Crystal record: TiNbN2 (P321)

TiNbN2 was modelled from TaNbN2 (P321; itself made from TaN by substitution) by replacing Ta by Ti.

How was it computed?
The geometry is from PBEsol (Quantum ESPRESSO, 50 Ry cutoff) under symmetry constraints. Values from the machine-learned potential MACE-MPA-0 follow a separate relaxation.

Computing times, on virtual CPUs of a shared server
Method | k-points | One run
PBEsol (Quantum ESPRESSO) | 7×7×5 | 75 s on 6 CPUs
r2SCAN (VASP) | 7×7×5 | not given
MACE-MPA-0 | n/a | under 1 s on 1 CPU
One run is the wall time to compute the 12-atom cell from scratch, at fixed geometry with those k-points, plus any analysis of its bands, orbitals and charges, which differs between methods.

The density of states is a broadened average over interpolated bands, and can be 20% or more from the value at the Fermi level itself.

Where are the atoms?
data_TiNbN2
_symmetry_space_group_name_H-M 'P321'
_symmetry_Int_Tables_number 150
_cell_length_a 5.117
_cell_length_b 5.117
_cell_length_c 5.686
_cell_angle_alpha 90
_cell_angle_beta 90
_cell_angle_gamma 120
loop_
_atom_site_label
_atom_site_fract_x
_atom_site_fract_y
_atom_site_fract_z
N1 0 0.3878 0
N2 0 0.3942 0.5
Nb1 0.6667 0.3333 0.2478
Nb2 0 0 0.5
Ti1 0 0 0
Ti2 0.3333 0.6667 0.2483

What is known of its stability?
At 0 K, MACE-MPA-0 finds no imaginary vibration in a supercell of 48 atoms.

What does the calculation predict?
Property | PBEsol | MACE-MPA-0
Formation energy (eV/atom) | −1.481 | −1.191
Volume per atom (Å³) | 10.75 | 10.96
Bulk modulus (GPa) | n/a | 281
Density of states within 0.4 eV of E_F (states/eV per atom) | 0.41 | n/a

It has no band gap in PBEsol, and the states at the Fermi level are mainly Ti d and Nb d.

What has been measured?
A sample of this composition has been made, with a cell that fits Fm-3m (Bower et al., 2020).